Relaxed structures from a DFT study of interstitial Ar in ZrO2 (P21/c)

They can include metastable forms and reference structures, such as a clean host or a free molecule. Learned potentials proposed many of the starting structures, and made any amorphous part.

A periodic cell (ArO48Zr24), relaxed in r2SCAN:
73
Lattice="6.0144 -5.2253 -5.2696 6.0144 5.2253 -5.2696 3.4302 0 10.5104" pbc="T T T"
O 8.57 0.896 -7.133
Zr 10.36 -0.231 -6.933
Zr 7.396 -2.857 -6.42
Zr 7.325 2.398 -6.361
O 9.216 -1.941 -6.291
O 11.108 1.301 -5.503
O 11.463 -1.306 -5.202
O 6.234 3.987 -5.209
O 6.296 -1.284 -5.139
Ar 9.15 0.037 -4.752
O 8.156 -3.569 -4.559
O 7.87 2.008 -4.325
Zr 9.839 -2.476 -4.172
Zr 9.803 2.88 -4.143
Zr 12.128 0.227 -3.804
Zr 6.806 0.18 -3.63
O 8.35 -1.392 -3.048
O 5.387 -3.898 -2.826
O 10.502 1.343 -2.806
O 5.309 1.323 -2.72
O 10.944 -1.333 -2.577
O 5.883 3.857 -2.586
O 5.74 -1.336 -2.495
O 7.718 -4.316 -1.873
O 7.711 0.871 -1.868
O 12.833 0.869 -1.867
O 2.474 0.77 -1.832
Zr 14.57 -0.216 -1.575
Zr 9.39 -0.308 -1.509
Zr 4.209 -0.24 -1.496
Zr 6.586 -2.795 -1.145
Zr 6.495 2.384 -1.11
O 3.068 -1.794 -0.815
O 8.227 3.482 -0.847
O 8.147 -1.589 -0.571
O 4.935 1.239 -0.108
O 10.074 1.248 -0.136
O 5.374 -1.273 0.138
O 10.579 -1.29 0.089
O 7.336 -3.533 0.788
O 7.275 1.692 0.777
O 12.397 1.73 0.767
Zr 9.01 -2.389 1.14
Zr 8.99 2.808 1.08
Zr 0.922 0.221 1.467
Zr 6.088 0.186 1.523
Zr 11.218 0.226 1.499
O 12.989 -0.841 1.716
O 2.695 -0.796 1.795
O 7.796 4.319 1.787
O 7.776 -0.926 1.898
O 9.656 -3.905 2.49
O 4.514 1.338 2.49
O 9.63 1.323 2.506
O 10.153 -1.34 2.732
O 10.121 3.855 2.71
O 4.963 -1.347 2.755
O 6.821 0.865 3.447
Zr 3.399 -0.213 3.738
Zr 8.553 -0.242 3.742
Zr 5.621 -2.857 4.123
Zr 5.649 2.391 4.132
O 7.36 -1.755 4.438
O 7.372 3.468 4.401
O 9.212 -3.95 5.095
O 4.069 1.272 5.117
O 9.176 1.237 5.151
O 4.536 -1.289 5.36
O 6.383 1.75 6.07
Zr 8.107 -2.414 6.324
Zr 8.13 2.815 6.315
Zr 5.211 0.19 6.749
O 6.93 -0.885 7.039

A periodic cell (ArO48Zr24, charge +2), relaxed in r2SCAN:
73
Lattice="6.0144 -5.2253 -5.2696 6.0144 5.2253 -5.2696 3.4302 0 10.5104" pbc="T T T"
O 8.475 0.786 -7.036
Zr 10.211 -0.262 -6.797
Zr 7.327 -2.806 -6.382
Zr 7.417 2.423 -6.396
O 9.095 -1.812 -6.138
O 11.022 1.195 -5.421
O 11.374 -1.307 -5.164
O 6.234 -1.203 -5.211
O 6.293 4.052 -5.162
O 7.92 -3.314 -4.405
O 8.145 1.906 -4.397
Zr 10.054 2.581 -4.306
Zr 9.8 -2.367 -4.172
Zr 12.155 0.139 -3.766
Zr 6.941 0.25 -3.768
Zr 6.57 -4.841 -3.741
O 8.72 -0.754 -3.545
O 10.573 1.29 -2.796
O 5.357 1.383 -2.768
O 5.212 -3.786 -2.723
O 5.881 -1.316 -2.605
O 10.994 -1.353 -2.549
O 5.801 3.939 -2.539
O 7.704 -4.377 -1.998
O 8.436 3.323 -1.907
O 2.503 0.822 -1.752
O 7.615 0.781 -1.792
O 12.843 0.872 -1.845
Zr 4.319 -0.217 -1.6
Zr 9.414 -0.184 -1.56
Zr 14.579 -0.197 -1.566
Zr 6.581 -2.804 -1.167
Zr 6.485 2.398 -1.139
O 3.25 -1.925 -1.022
O 8.307 -1.796 -0.904
O 7.999 3.865 -0.564
O 10.044 1.32 -0.176
O 4.941 1.257 -0.141
O 5.482 -1.296 0.038
O 10.567 -1.226 0.077
O 7.302 1.767 0.749
O 7.275 -3.499 0.755
O 12.332 1.832 0.794
Ar 2.922 -0.359 0.988
Zr 8.999 -2.375 1.08
Zr 9.065 2.806 1.132
Zr 6.125 0.242 1.466
Zr 11.232 0.224 1.482
O 12.99 -0.797 1.735
O 7.821 -0.844 1.756
O 7.84 4.316 1.817
O 9.638 -3.866 2.501
O 4.47 1.356 2.498
O 9.66 1.355 2.499
O 4.906 -1.322 2.62
O 10.126 -1.332 2.698
O 10.174 3.887 2.714
O 6.809 0.896 3.401
Zr 8.573 -0.173 3.695
Zr 3.514 -0.084 3.756
Zr 5.631 -2.805 4.098
Zr 5.672 2.449 4.14
O 7.327 -1.687 4.376
O 7.408 3.484 4.408
O 9.081 -3.882 5.118
O 9.258 1.327 5.127
O 4.095 1.307 5.164
O 4.513 -1.236 5.319
O 6.378 1.813 6.092
Zr 8.058 -2.293 6.293
Zr 8.133 2.839 6.323
Zr 5.212 0.261 6.795
O 6.97 -0.746 6.993

A periodic cell (ArO48Zr24, charge +4), relaxed in r2SCAN:
73
Lattice="6.0144 -5.2253 -5.2696 6.0144 5.2253 -5.2696 3.4302 0 10.5104" pbc="T T T"
O 8.54 0.788 -7.022
Zr 10.291 -0.265 -6.757
Zr 7.617 -3.114 -6.555
Zr 7.457 2.441 -6.391
O 9.162 -1.87 -6.146
O 10.988 1.243 -5.371
O 6.318 3.968 -5.193
Ar 6.59 -1.297 -5.101
O 11.4 -1.288 -5.112
O 8.162 -3.573 -4.567
O 8.204 1.891 -4.438
Zr 9.838 -2.421 -4.132
Zr 4.659 -2.824 -4.009
Zr 12.104 0.209 -3.724
Zr 7.143 0.536 -3.523
O 8.657 -0.855 -3.43
O 5.41 -4.044 -2.678
O 5.395 1.345 -2.688
O 10.514 1.331 -2.745
O 5.818 -1.452 -2.561
O 11.007 -1.331 -2.493
O 5.885 3.85 -2.525
O 2.649 0.629 -1.956
O 7.768 -4.333 -1.887
O 12.901 0.966 -1.804
O 7.775 0.973 -1.71
Zr 14.573 -0.251 -1.557
Zr 9.462 -0.271 -1.476
Zr 4.463 -0.239 -1.497
Zr 6.574 -2.878 -1.099
Zr 11.537 2.322 -1.143
O 3.244 -1.813 -0.982
Zr 6.486 2.477 -1.021
O 8.261 -1.753 -0.801
O 8.219 3.548 -0.795
O 4.943 1.24 -0.088
O 10.087 1.215 -0.109
O 5.515 -1.264 0.094
O 10.582 -1.321 0.136
O 7.282 -3.51 0.818
O 12.342 1.716 0.85
O 7.26 1.765 0.85
Zr 3.983 -2.392 1.067
Zr 8.98 -2.417 1.123
Zr 8.976 2.843 1.071
Zr 1.023 0.112 1.529
Zr 6.065 0.236 1.506
Zr 11.239 0.099 1.557
O 2.759 -0.875 1.761
O 13.009 -0.864 1.791
O 7.825 -0.849 1.802
O 7.808 4.347 1.846
O 9.707 -3.952 2.47
O 4.514 1.355 2.519
O 9.698 1.365 2.486
O 5.055 -1.367 2.732
O 10.171 3.868 2.682
O 10.134 -1.402 2.78
O 6.842 0.93 3.396
Zr 8.581 0.034 3.521
Zr 3.44 -0.225 3.696
Zr 5.635 2.423 4.171
O 7.423 -1.695 4.531
O 7.391 3.478 4.451
O 9.226 -3.897 5.133
O 4.07 1.241 5.13
O 9.338 1.264 5.157
O 4.555 -1.328 5.322
O 7.103 -0.475 5.358
O 6.386 1.753 6.119
Zr 8.148 2.818 6.341
Zr 5.128 0.18 6.665
O 7.041 -0.925 6.768

A periodic cell (ArO48Zr24, charge -2), relaxed in r2SCAN:
73
Lattice="6.0144 -5.2253 -5.2696 6.0144 5.2253 -5.2696 3.4302 0 10.5104" pbc="T T T"
O 8.502 0.866 -7.09
Zr 10.26 -0.228 -6.827
Zr 7.369 -2.891 -6.419
Zr 7.333 2.412 -6.42
O 9.077 -1.769 -6.156
O 10.847 1.24 -5.353
O 11.46 -1.277 -5.246
O 6.222 3.968 -5.187
O 6.268 -1.251 -5.14
O 8.017 1.851 -4.466
Zr 9.901 -2.426 -4.282
Zr 9.821 2.844 -4.136
Zr 12.038 0.196 -3.768
Zr 6.956 0.283 -3.802
O 8.933 -0.543 -3.678
Ar 7.634 -2.513 -3.176
O 5.355 1.352 -2.829
O 5.29 -3.885 -2.738
O 10.522 1.399 -2.738
O 11.068 -1.319 -2.584
O 5.801 3.856 -2.583
O 5.629 -1.293 -2.445
O 2.571 1.007 -2.092
O 7.657 0.804 -1.864
O 12.805 0.857 -1.824
O 7.533 -4.545 -1.659
Zr 9.434 -0.229 -1.604
Zr 14.535 -0.2 -1.573
Zr 4.148 -0.168 -1.532
Zr 6.509 2.381 -1.177
Zr 6.38 -2.816 -0.986
O 8.278 3.364 -0.876
O 3.027 -1.713 -0.828
O 8.171 -1.723 -0.792
O 10.083 1.248 -0.154
O 4.985 1.275 -0.205
O 10.577 -1.283 0.056
O 5.33 -1.258 0.155
O 2.355 1.18 0.376
O 12.373 1.748 0.8
O 7.252 1.753 0.778
O 7.171 -3.428 0.873
Zr 8.944 -2.354 1.071
Zr 8.954 2.817 1.063
Zr 0.906 0.159 1.501
Zr 11.179 0.211 1.478
Zr 6.025 0.267 1.513
O 12.918 -0.876 1.748
O 7.814 4.404 1.735
O 7.765 -0.849 1.8
O 2.58 -0.961 1.884
O 9.584 -3.882 2.495
O 4.398 1.267 2.506
O 9.611 1.347 2.471
O 4.957 -1.338 2.747
O 10.095 -1.332 2.702
O 10.109 3.9 2.709
O 6.798 0.88 3.406
Zr 3.336 -0.226 3.747
Zr 8.527 -0.228 3.705
Zr 5.612 -2.818 4.13
Zr 5.585 2.396 4.085
O 7.369 -1.753 4.413
O 7.357 3.478 4.368
O 4.003 1.284 5.123
O 9.2 1.275 5.075
O 9.223 -3.925 5.152
O 4.519 -1.27 5.338
O 6.368 1.729 5.95
Zr 8.072 2.826 6.298
Zr 8.063 -2.371 6.372
Zr 5.147 0.249 6.697
O 6.847 -0.876 7.004

A periodic cell (ArO48Zr24, charge -1, atomic moments summing to 0.7 μB), relaxed in r2SCAN:
73
Lattice="6.0144 -5.2253 -5.2696 6.0144 5.2253 -5.2696 3.4302 0 10.5104" pbc="T T T"
O 8.572 0.893 -7.146
Zr 10.365 -0.225 -6.94
Zr 7.396 -2.856 -6.425
Zr 7.33 2.396 -6.352
O 9.221 -1.949 -6.296
O 11.105 1.309 -5.497
O 6.332 -1.336 -5.191
O 11.458 -1.292 -5.204
O 6.23 3.995 -5.211
Ar 9.12 0.052 -4.759
O 8.156 -3.587 -4.57
O 7.851 2.049 -4.31
Zr 9.831 -2.475 -4.172
Zr 9.794 2.879 -4.147
Zr 12.117 0.226 -3.806
Zr 6.827 0.165 -3.655
O 8.377 -1.463 -3.035
O 5.395 -3.898 -2.829
O 10.491 1.346 -2.805
O 5.285 1.332 -2.706
O 10.958 -1.327 -2.58
O 5.889 3.856 -2.587
O 5.747 -1.355 -2.477
O 7.712 -4.326 -1.862
O 12.825 0.866 -1.861
O 2.468 0.754 -1.823
O 7.68 0.846 -1.809
Zr 14.566 -0.218 -1.572
Zr 9.371 -0.304 -1.53
Zr 4.227 -0.237 -1.506
Zr 6.582 -2.794 -1.142
Zr 6.49 2.371 -1.12
O 8.234 3.473 -0.852
O 3.078 -1.799 -0.818
O 8.147 -1.598 -0.567
O 4.936 1.231 -0.096
O 10.077 1.254 -0.138
O 5.379 -1.275 0.148
O 10.577 -1.284 0.076
O 7.332 -3.531 0.802
O 7.265 1.707 0.802
O 12.407 1.745 0.766
Zr 9.01 -2.385 1.137
Zr 8.986 2.807 1.079
Zr 0.921 0.219 1.461
Zr 6.086 0.19 1.528
Zr 11.233 0.235 1.487
O 13 -0.837 1.702
O 2.707 -0.782 1.794
O 7.798 4.33 1.778
O 7.779 -0.921 1.899
O 9.649 -3.902 2.492
O 4.516 1.338 2.504
O 9.63 1.32 2.496
O 10.161 -1.34 2.71
O 10.111 3.854 2.711
O 4.963 -1.347 2.76
O 6.818 0.861 3.458
Zr 3.396 -0.213 3.74
Zr 8.566 -0.237 3.742
Zr 5.627 -2.853 4.13
Zr 5.647 2.397 4.133
O 7.358 -1.741 4.439
O 7.37 3.464 4.397
O 9.206 -3.959 5.09
O 4.064 1.275 5.12
O 9.166 1.26 5.123
O 4.537 -1.284 5.362
O 6.371 1.763 6.079
Zr 8.138 -2.376 6.32
Zr 8.14 2.802 6.323
Zr 5.215 0.19 6.761
O 6.913 -0.884 7.048

A periodic cell (ArO48Zr24, charge +1, atomic moments summing to 0.9 μB), relaxed in r2SCAN:
73
Lattice="6.0144 -5.2253 -5.2696 6.0144 5.2253 -5.2696 3.4302 0 10.5104" pbc="T T T"
O 8.554 0.856 -7.08
Zr 10.346 -0.248 -6.918
Zr 7.403 -2.85 -6.429
Zr 7.327 2.399 -6.355
O 9.254 -1.979 -6.33
O 11.02 1.273 -5.45
O 11.466 -1.307 -5.204
O 6.237 3.989 -5.204
O 6.321 -1.258 -5.13
Ar 9.074 -0.127 -4.641
O 8.167 -3.526 -4.545
O 7.898 1.967 -4.345
Zr 9.927 -2.575 -4.221
Zr 9.804 2.864 -4.15
Zr 12.123 0.222 -3.788
Zr 6.718 0.245 -3.628
O 8.333 -1.45 -2.904
O 5.378 -3.888 -2.798
O 10.475 1.329 -2.778
O 5.276 1.351 -2.71
O 10.932 -1.336 -2.591
O 5.887 3.869 -2.587
O 5.736 -1.332 -2.497
O 7.696 -4.329 -1.859
O 7.713 0.877 -1.888
O 12.818 0.864 -1.855
O 2.448 0.749 -1.817
Zr 14.574 -0.207 -1.573
Zr 4.188 -0.252 -1.502
Zr 9.471 -0.213 -1.477
Zr 6.501 -2.832 -1.132
Zr 6.526 2.399 -1.116
O 8.245 3.477 -0.854
O 3.074 -1.808 -0.829
O 8.153 -1.627 -0.738
O 4.955 1.216 -0.105
O 10.085 1.281 -0.112
O 5.378 -1.29 0.126
O 10.565 -1.261 0.081
O 7.296 -3.495 0.784
O 7.272 1.712 0.782
O 12.396 1.761 0.792
Zr 9.022 -2.418 1.104
Zr 8.992 2.823 1.088
Zr 0.928 0.225 1.476
Zr 6.118 0.159 1.515
Zr 11.224 0.238 1.518
O 12.994 -0.808 1.709
O 7.829 -0.904 1.815
O 2.701 -0.79 1.776
O 7.802 4.348 1.777
O 9.643 -3.888 2.476
O 4.539 1.314 2.492
O 9.636 1.333 2.518
O 4.974 -1.358 2.74
O 10.162 -1.349 2.719
O 10.119 3.863 2.707
O 6.83 0.847 3.443
Zr 3.397 -0.209 3.726
Zr 8.572 -0.233 3.724
Zr 5.646 -2.826 4.135
Zr 5.659 2.389 4.122
O 7.394 -1.761 4.414
O 7.369 3.475 4.39
O 9.225 -3.939 5.104
O 4.058 1.287 5.104
O 9.152 1.25 5.159
O 4.543 -1.269 5.353
O 6.359 1.778 6.072
Zr 8.117 -2.408 6.322
Zr 8.108 2.847 6.311
Zr 5.213 0.194 6.746
O 6.946 -0.855 7.019

A periodic cell (ArO48Zr24, charge +3, atomic moments summing to 0.9 μB), relaxed in r2SCAN:
73
Lattice="6.0144 -5.2253 -5.2696 6.0144 5.2253 -5.2696 3.4302 0 10.5104" pbc="T T T"
O 8.568 0.875 -7.08
Zr 10.292 -0.234 -6.784
Zr 7.592 -3.09 -6.584
Zr 7.397 2.421 -6.375
O 9.152 -1.807 -6.129
O 10.979 1.279 -5.398
O 6.287 3.968 -5.164
Ar 6.674 -1.263 -5.141
O 11.407 -1.263 -5.127
O 8.197 -3.571 -4.586
O 8.211 1.823 -4.444
Zr 9.844 -2.403 -4.149
Zr 12.112 0.223 -3.747
Zr 7.106 0.515 -3.482
O 8.654 -0.864 -3.399
O 5.391 -3.945 -2.743
O 10.512 1.326 -2.748
O 5.393 1.383 -2.674
O 5.867 -1.34 -2.592
O 11.013 -1.327 -2.501
O 5.873 3.901 -2.518
O 2.727 0.768 -1.995
O 7.756 -4.307 -1.903
O 12.916 0.988 -1.882
O 7.788 0.999 -1.704
Zr 14.577 -0.23 -1.562
Zr 4.437 -0.25 -1.498
Zr 9.466 -0.275 -1.481
Zr 11.544 2.311 -1.161
Zr 6.568 -2.855 -1.128
Zr 6.486 2.502 -1.02
O 3.102 -1.672 -0.794
O 8.261 -1.745 -0.803
O 8.227 3.571 -0.774
O 10.082 1.22 -0.107
O 4.956 1.265 -0.091
O 5.488 -1.276 0.081
O 10.582 -1.325 0.133
O 12.41 1.596 0.723
O 7.298 -3.524 0.766
O 7.263 1.774 0.84
Zr 3.945 -2.381 1.098
Zr 8.999 -2.442 1.111
Zr 8.981 2.853 1.091
Zr 0.996 0.173 1.503
Zr 6.066 0.245 1.482
Zr 11.212 0.121 1.553
O 2.712 -0.889 1.8
O 7.813 -0.865 1.782
O 12.955 -0.91 1.824
O 7.788 4.337 1.841
O 9.766 -3.987 2.42
O 9.666 1.339 2.499
O 4.504 1.355 2.501
O 5.039 -1.357 2.73
O 10.118 3.858 2.717
O 10.122 -1.413 2.767
O 6.823 0.942 3.357
Zr 8.505 -0.016 3.562
Zr 3.434 -0.209 3.704
Zr 5.636 2.416 4.158
O 7.495 -1.833 4.415
O 7.368 3.517 4.463
O 9.293 -3.906 5.083
O 4.106 1.233 5.115
O 9.325 1.279 5.157
O 4.601 -1.347 5.333
O 7.417 -0.71 5.397
O 6.454 1.68 6.047
Zr 8.143 2.841 6.342
Zr 8.028 -2.673 6.427
Zr 5.274 0.124 6.674
O 6.73 -1.345 7.428

A periodic cell (ArO48Zr24, charge +2), relaxed in r2SCAN:
73
Lattice="6.0144 -5.2253 -5.2696 6.0144 5.2253 -5.2696 3.4302 0 10.5104" pbc="T T T"
O 8.582 0.958 -7.218
Zr 10.207 -0.166 -6.797
Zr 7.374 -2.855 -6.405
Zr 7.352 2.373 -6.404
O 9.01 -1.64 -5.993
O 10.999 1.281 -5.442
O 6.243 -1.311 -5.205
O 11.314 -1.25 -5.087
O 6.289 3.904 -5.122
O 8.207 1.536 -4.689
O 8.076 -3.482 -4.464
Zr 9.868 2.797 -4.284
Zr 9.749 -2.404 -4.095
Zr 6.875 0.104 -3.919
Zr 12.177 0.214 -3.765
O 8.604 -0.819 -3.284
O 5.363 -3.893 -2.773
O 10.655 1.269 -2.822
O 5.588 1.313 -2.69
O 5.894 -1.34 -2.557
O 11.018 -1.409 -2.495
O 5.787 3.902 -2.463
Ar 8.3 1.844 -2.24
O 7.732 -4.301 -1.898
O 2.624 0.947 -1.871
O 12.927 0.882 -1.87
Zr 9.606 -0.361 -1.462
Zr 4.292 -0.221 -1.55
Zr 6.537 -2.842 -1.159
Zr 6.265 2.575 -0.943
O 3.049 -1.691 -0.822
O 8.269 -1.723 -0.808
O 8.072 3.707 -0.607
O 7.291 0.727 -0.182
O 10.102 1.255 -0.174
O 4.792 1.333 -0.074
O 5.382 -1.302 0.059
O 10.619 -1.324 0.113
O 7.331 -3.563 0.738
O 12.432 1.688 0.729
O 7.236 1.778 0.884
Zr 9.008 -2.433 1.099
Zr 9.115 2.914 1.112
Zr 6.017 0.107 1.521
Zr 0.919 0.204 1.517
Zr 11.238 0.208 1.487
O 7.751 -0.981 1.836
O 2.621 -0.941 1.822
O 12.924 -0.94 1.834
O 7.768 4.188 1.936
O 9.684 -3.915 2.489
O 4.48 1.305 2.518
O 9.647 1.347 2.461
O 4.945 -1.387 2.695
O 10.13 -1.348 2.709
O 10.181 3.903 2.712
O 6.839 0.851 3.376
Zr 3.386 -0.213 3.723
Zr 8.539 -0.25 3.668
Zr 8.579 4.968 3.752
Zr 5.699 -2.856 4.095
Zr 5.702 2.319 4.152
O 7.363 -1.733 4.443
O 7.376 3.492 4.509
O 9.239 -3.982 5.113
O 4.112 1.249 5.142
O 9.201 1.239 5.097
O 4.577 -1.286 5.333
O 6.483 1.659 6.034
Zr 8.107 -2.441 6.338
Zr 8.138 2.82 6.37
Zr 5.254 0.22 6.769
O 6.97 -0.905 7.082

A periodic cell (ArO48Zr24, charge +1, atomic moments summing to 0.9 μB), relaxed in r2SCAN:
73
Lattice="6.0144 -5.2253 -5.2696 6.0144 5.2253 -5.2696 3.4302 0 10.5104" pbc="T T T"
O 9.5 -2.087 -7.404
O 8.646 1.074 -7.264
Zr 10.438 -0.119 -7.011
Zr 7.313 2.381 -6.326
Ar 8.465 -0.711 -5.568
O 10.951 1.24 -5.432
O 11.19 -1.33 -5.174
O 6.12 -1.325 -5.074
O 6.246 3.924 -5.126
O 8.167 -3.427 -4.608
O 8.087 1.692 -4.397
Zr 9.815 2.787 -4.146
Zr 9.887 -2.52 -3.965
Zr 12.042 0.179 -3.748
Zr 6.859 0.186 -3.597
O 8.543 -1.097 -3.172
O 5.434 -3.883 -2.811
O 10.461 1.272 -2.766
O 5.344 1.292 -2.667
O 10.987 -1.391 -2.469
O 5.972 3.919 -2.536
O 5.764 -1.363 -2.445
O 7.733 -4.285 -1.889
O 2.422 0.737 -1.778
O 12.784 0.823 -1.84
O 7.667 0.883 -1.76
Zr 4.206 -0.269 -1.462
Zr 9.39 -0.266 -1.468
Zr 14.488 -0.299 -1.505
Zr 6.521 -2.827 -1.084
Zr 6.429 2.375 -1.059
Zr 11.61 2.35 -1.131
O 8.13 3.511 -0.762
O 3.023 -1.753 -0.743
O 8.174 -1.71 -0.676
O 4.846 1.232 -0.051
O 10.009 1.258 -0.086
O 5.381 -1.308 0.153
O 10.542 -1.296 0.152
O 12.359 1.712 0.719
O 7.235 -3.551 0.824
O 7.174 1.718 0.847
Zr 8.952 -2.42 1.136
Zr 8.919 2.795 1.13
Zr 0.98 0.204 1.456
Zr 11.149 0.271 1.501
O 13.055 -0.647 1.568
Zr 6.062 0.144 1.562
O 2.675 -0.861 1.814
O 7.718 4.285 1.844
O 7.777 -0.914 1.868
O 9.587 -3.938 2.508
O 4.496 1.288 2.588
O 9.59 1.303 2.56
O 4.928 -1.385 2.77
O 10.119 -1.364 2.784
O 10.058 3.836 2.751
O 6.784 0.82 3.486
Zr 3.352 -0.263 3.775
Zr 8.501 -0.246 3.797
Zr 10.691 -2.968 4.035
Zr 5.63 2.342 4.226
O 7.303 -1.775 4.433
O 7.359 3.389 4.478
O 9.209 -4.002 5.095
O 4.02 1.229 5.175
O 9.202 1.222 5.214
O 4.481 -1.324 5.392
O 6.348 1.668 6.113
Zr 8.044 -2.412 6.358
Zr 8.048 2.777 6.462
Zr 5.152 0.132 6.787
O 6.887 -0.923 7.104

A periodic cell (ArO48Zr24, charge +2), relaxed in r2SCAN:
73
Lattice="6.0144 -5.2253 -5.2696 6.0144 5.2253 -5.2696 3.4302 0 10.5104" pbc="T T T"
O 9.459 -1.913 -7.689
O 8.664 1.062 -7.265
Zr 10.489 -0.056 -6.94
Zr 7.351 2.384 -6.335
Ar 8.463 -0.789 -5.628
O 10.963 1.269 -5.417
O 11.175 -1.32 -5.193
O 6.109 -1.345 -5.069
O 6.259 3.909 -5.132
O 8.152 -3.442 -4.596
O 8.113 1.66 -4.425
Zr 4.724 2.703 -4.13
Zr 9.821 2.798 -4.134
Zr 9.887 -2.528 -3.962
Zr 12.047 0.19 -3.742
Zr 6.887 0.167 -3.6
O 8.552 -1.092 -3.196
O 5.434 -3.882 -2.805
O 10.464 1.276 -2.757
O 5.357 1.29 -2.671
O 10.989 -1.389 -2.471
O 5.941 3.923 -2.545
O 5.759 -1.356 -2.445
O 7.731 -4.287 -1.881
O 12.805 0.856 -1.873
O 2.474 0.865 -1.804
O 7.684 0.89 -1.777
Zr 9.404 -0.257 -1.478
Zr 14.487 -0.305 -1.524
Zr 4.208 -0.248 -1.457
Zr 6.543 -2.801 -1.086
Zr 11.605 2.337 -1.123
Zr 6.448 2.373 -1.064
O 8.127 3.526 -0.755
O 3.016 -1.718 -0.725
O 8.183 -1.693 -0.679
O 4.847 1.255 -0.054
O 10 1.276 -0.082
O 5.38 -1.295 0.154
O 10.538 -1.282 0.159
O 12.416 1.564 0.701
O 7.248 -3.552 0.807
O 7.189 1.707 0.828
Zr 8.947 -2.42 1.138
Zr 8.915 2.817 1.127
Zr 0.992 0.195 1.476
Zr 11.066 0.283 1.513
Zr 6.062 0.154 1.56
O 2.665 -0.883 1.843
O 12.93 -0.867 1.752
O 7.762 -0.927 1.885
O 7.7 4.272 1.854
O 9.569 -3.951 2.511
O 4.496 1.285 2.596
O 9.587 1.314 2.564
O 4.934 -1.387 2.78
O 10.091 -1.37 2.794
O 10.063 3.845 2.753
O 6.803 0.854 3.463
Zr 3.367 -0.261 3.789
Zr 8.476 -0.259 3.8
Zr 10.592 -2.984 4.079
Zr 5.631 2.346 4.231
O 7.267 -1.759 4.483
O 7.337 3.444 4.517
O 9.174 -4.032 5.117
O 4.036 1.244 5.188
O 9.22 1.216 5.202
O 4.49 -1.319 5.404
O 6.411 1.627 6.07
Zr 8.015 -2.413 6.382
Zr 5.162 0.159 6.796
O 6.847 -0.961 7.149
